Relaxed structures: Pb2SiSe4

Biaxial strain was applied to Pb2SiSe4 in the (001) plane. Positive strain is tensile. The atoms and the rest of the lattice relaxed, so that the only stress is the imposed one.

Pb2SiSe4 (P21/c), relaxed in PBEsol (VASP):
{"group": "P2_1/c", "cell": {"a": 8.461, "b": 7.137, "c": 13.587, "beta": 107.91}, "sites": [["Pb", "4e", 0.0554, 0.6517, 0.8708], ["Pb", "4e", 0.444, 0.1443, 0.6368], ["Se", "4e", 0.0753, 0.2374, 0.4478], ["Se", "4e", 0.2512, 0.0319, 0.2339], ["Se", "4e", 0.2692, 0.5288, 0.2663], ["Se", "4e", 0.3715, 0.7313, 0.0413], ["Si", "4e", 0.2003, 0.7413, 0.6426]]}

Pb2SiSe4 (P21/c), -1.5% biaxial strain in the (001) plane, relaxed in PBEsol (VASP):
{"group": "P2_1/c", "cell": {"a": 8.333, "b": 7.029, "c": 13.746, "beta": 107.43}, "sites": [["Pb", "4e", 0.0583, 0.6565, 0.8737], ["Pb", "4e", 0.4462, 0.1469, 0.6366], ["Se", "4e", 0.0793, 0.2413, 0.4491], ["Se", "4e", 0.2489, 0.0364, 0.2341], ["Se", "4e", 0.2656, 0.529, 0.2635], ["Se", "4e", 0.3759, 0.7376, 0.0429], ["Si", "4e", 0.1985, 0.7376, 0.6415]]}

Pb2SiSe4 (P21/c), -0.75% biaxial strain in the (001) plane, relaxed in PBEsol (VASP):
{"group": "P2_1/c", "cell": {"a": 8.397, "b": 7.082, "c": 13.666, "beta": 107.66}, "sites": [["Pb", "4e", 0.0568, 0.6539, 0.8722], ["Pb", "4e", 0.4452, 0.1453, 0.6367], ["Se", "4e", 0.0773, 0.2395, 0.4485], ["Se", "4e", 0.25, 0.0344, 0.2339], ["Se", "4e", 0.2674, 0.5292, 0.2648], ["Se", "4e", 0.3736, 0.7346, 0.042], ["Si", "4e", 0.1993, 0.7393, 0.642]]}

Pb2SiSe4 (P21/c), +0.75% biaxial strain in the (001) plane, relaxed in PBEsol (VASP):
{"group": "P2_1/c", "cell": {"a": 8.523, "b": 7.189, "c": 13.511, "beta": 108.16}, "sites": [["Pb", "4e", 0.0539, 0.6494, 0.8694], ["Pb", "4e", 0.4428, 0.1433, 0.6369], ["Se", "4e", 0.0733, 0.2355, 0.447], ["Se", "4e", 0.2523, 0.0296, 0.234], ["Se", "4e", 0.2711, 0.5286, 0.2676], ["Se", "4e", 0.3693, 0.7284, 0.0406], ["Si", "4e", 0.2012, 0.7431, 0.6432]]}

Pb2SiSe4 (P21/c), +1.5% biaxial strain in the (001) plane, relaxed in PBEsol (VASP):
{"group": "P2_1/c", "cell": {"a": 8.587, "b": 7.243, "c": 13.435, "beta": 108.38}, "sites": [["Pb", "4e", 0.0524, 0.6471, 0.868], ["Pb", "4e", 0.4417, 0.1423, 0.6372], ["Se", "4e", 0.0714, 0.2337, 0.4463], ["Se", "4e", 0.2533, 0.0273, 0.2339], ["Se", "4e", 0.2727, 0.5283, 0.2691], ["Se", "4e", 0.3673, 0.7252, 0.0398], ["Si", "4e", 0.2021, 0.745, 0.6438]]}

Pb2SiSe4 (P21/c), +1.5% biaxial strain in the (001) plane, other dimensions held, relaxed in PBEsol (VASP):
{"group": "P2_1/c", "cell": {"a": 8.587, "b": 7.243, "c": 13.599, "beta": 108.13}, "sites": [["Pb", "4e", 0.0542, 0.6465, 0.8701], ["Pb", "4e", 0.4438, 0.1417, 0.6386], ["Se", "4e", 0.0711, 0.234, 0.4467], ["Se", "4e", 0.2521, 0.0261, 0.2331], ["Se", "4e", 0.2702, 0.5274, 0.2667], ["Se", "4e", 0.3678, 0.7239, 0.0408], ["Si", "4e", 0.2015, 0.7454, 0.6434]]}
